Ta2V3Cu (P63/mmc)

The starting structure is Materials Project mp-1218034.

Method
VASP relaxed the atoms and the lattice in PBE, with PBE PAW potentials (V_pv, Cu, Ta_pv), a 520 eV cutoff, Gaussian smearing of 0.1 eV and 6×6×3 k-points along the computed cell's own vectors. The spins are collinear and spin–orbit coupling is left out, so no moment has an orbital part. An atom's moment is the part within a sphere round it, so the atoms' moments needn't add up to the cell's.

Computing times, on virtual CPUs of a shared server
Method | k-points | Work | Runs | Total CPU time
PBE (VASP) | 6×6×3 | 1 cell of 12 atoms, relaxed | 6 | 3.5 h
A total includes any relaxation, mostly from another method's geometry, and further runs for band edges, spin states, other properties or references, whose cells and meshes can differ.

The PBE formation energy is against the pure elements, each relaxed by the same method, and has no fitted corrections. In a test on known compounds, such values lay typically 0.05 eV per atom from measured enthalpies, and over 0.18 in one case of ten. It doesn't show whether the crystal is stable against other compounds.

Results
Net spin moment of the 12-atom cell: PBE gives 0.00 μB
Formation energy: PBE gives −0.029 eV/atom
Volume: PBE gives 14.81 Å³ per atom

In PBE the state given has no atom with a moment of 0.1 μB or more, and no gap or one of under 0.1 eV. Its spins started with sizes of 2.5 μB on V. The crystal was first relaxed from a start with parallel spins, and two other patterns of signs were then tried at that geometry. Both ended with much the same moments as the first. An order that wasn't tried may lie lower. The relaxation kept the symmetry of the atoms and their starting spins. Any distortions of under 0.02 Å were then averaged out.

Structure
The crystal is hexagonal (P63/mmc). Its 12-atom cell in extended XYZ format, in Å:
12
Lattice="4.9454 0 0 -2.4727 4.2828 0 0 0 8.3927" pbc="T T T"
V 0 1.484 6.295
V 1.188 3.541 6.295
V -1.188 3.541 6.295
V 2.473 2.799 2.098
V 1.285 0.742 2.098
V 3.66 0.742 2.098
Cu 0 0 0
Cu 0 0 4.196
Ta 2.473 1.428 7.9
Ta 0 2.855 0.493
Ta 0 2.855 3.703
Ta 2.473 1.428 4.689

Spin moments in μB, in the same order of atoms:
PBE: 0.00 0.00 0.00 0.00 0.00 0.00 0.00 0.00 0.00 0.00 0.00 0.00